Relaxed structures: NpIn3

In NpIn3, every Np atom was replaced by Li, Na, Mg or Lu. Each began in the structure of NpIn3, and the atoms and the lattice relaxed within its symmetry.

NpIn3 (Pm-3m), spin-polarized, relaxed in LDA:
{"group": "Pm-3m", "cell": {"a": 4.503}, "sites": [["In", "3c", 0, 0.5, 0.5], ["Np", "1a", 0, 0, 0]]}

LuIn3 (Pm-3m), held on the lattice of NpIn3, relaxed in PBEsol:
{"group": "Pm-3m", "cell": {"a": 4.554}, "sites": [["In", "3c", 0, 0.5, 0.5], ["Lu", "1a", 0, 0, 0]]}

LuIn3 (Pm-3m), held on the lattice of NpIn3, relaxed in r2SCAN:
{"group": "Pm-3m", "cell": {"a": 4.629}, "sites": [["In", "3c", 0, 0.5, 0.5], ["Lu", "1a", 0, 0, 0]]}
